Computed properties of Co3NiMn4 (Im-3m)

This crystal was modelled from NiMn (Pm-3m) by replacing 75% of the Ni by Co in an ordered pattern.

We optimised the atoms and lattice with plane-wave r2SCAN in VASP, keeping the symmetry. For comparison we relaxed it with PBEsol (VASP) and the machine-learned potential PET-OMat-S.

Computing times, on virtual CPUs of a shared AMD EPYC server
Method | k-points | One run
r2SCAN (VASP) | 9×9×9 | not given
PBEsol (VASP) | 9×9×9 | not given
rMS-RPBEl (VASP) | 9×9×9 | not given
revTPSS (VASP) | 9×9×9 | not given
RPA@PBEsol (VASP) | n/a | not given
PET-OMat-S | n/a | under 1 s on 1 CPU
PBEsol+DMFT (w2dynamics) | 14×14×14 | 17 min on 8 CPUs
One run is the wall time to compute the 8-atom cell from scratch, at fixed geometry with those k-points, plus any analysis of its bands, orbitals and charges, which differs between methods. The RPA's time for a cell covers about twenty starts of its program, on the primitive cell and several k-meshes, which count as one run. DMFT's k-points and times are for primitive cells, which can have fewer atoms, and one run covers its bands and all the iterations of its loop.

r2SCAN tends to overstate a metal's moments. The formation energy's elemental references include antiferromagnetic fcc Mn. Optical values are for the mean permittivity over polarisations, from direct transitions, broadened by 0.1 eV or more, and lack excitons, local fields and phonons. They have a k-mesh of their own (14×14×14), which can leave them a few per cent off. Free electrons have Gaussian fillings of 0.2 eV here, and an assumed damping of 0.1 eV. In tests on known metals, the reflectance of orange or red light was typically 5 points off, but up to 30 in coloured ones such as copper and gold. The spins were started parallel, and another order may lie lower.

The crystal is cubic (Im-3m). Its primitive cell in JSON:
{"lattice_angstrom": [[2.8631, 2.8631, 2.8631], [-2.8631, 2.8631, -2.8631], [-2.8631, -2.8631, 2.8631]], "species": ["Mn", "Mn", "Mn", "Mn", "Co", "Co", "Co", "Ni"], "fractional": [[0.0, 0.0, 0.0], [0.0, 0.5, 0.5], [0.5, 0.0, 0.5], [0.5, 0.5, 0.0], [0.5, 0.0, 0.0], [0.5, 0.5, 0.5], [0.0, 0.0, 0.5], [0.0, 0.5, 0.0]]}

Formation energy (eV/atom): r2SCAN gives −0.207, PBEsol gives 0.034, PET-OMat-S gives −0.063
Spin moment per atom (μB): r2SCAN gives 2.15, PBEsol gives 2.10
Volume per atom (Å³): r2SCAN gives 11.74, PBEsol gives 11.31, PET-OMat-S gives 11.85
Reflectance at 589 nm (%): r2SCAN gives 46.4, PBEsol gives 62.1

It has no band gap in r2SCAN, and the states at the Fermi level are mainly Co d and Mn d. Dynamical mean-field theory (PBEsol+DMFT in w2dynamics; U = 7.3 eV and J = 0.88 eV on Co d; U = 6 eV and J = 0.76 eV on Mn d; U = 8.5 eV and J = 0.93 eV on Ni d) describes the paramagnet at 600 K. Such results depend on U and J. The paramagnet is a bad metal, in which d electrons of Mn scatter too strongly to form quasiparticles, so it has no mass enhancement. It has unscreened d moments of up to 3.4 μB.

At 0 K, PET-OMat-S finds no imaginary vibration in a supercell of 64 atoms. Its r2SCAN energy of mixing from NiMn and CoMn in the Pm-3m structure is −17 meV/atom. The RPA's numerical error is about 5 meV per atom in a crystal with a clear gap and 15 in one without (40 in a magnetic metal), or at times three times that, so it doesn't resolve smaller differences. Its formation energies count from magnetic elements whose own energies can be 0.1 to 0.2 eV per atom off. In RPA@PBEsol (VASP), at the r2SCAN geometry and so with some strain energy, this crystal's formation energy from the elements is −0.095 eV/atom, and its energy of mixing from NiMn and CoMn in the Pm-3m structure is −8.1 meV/atom.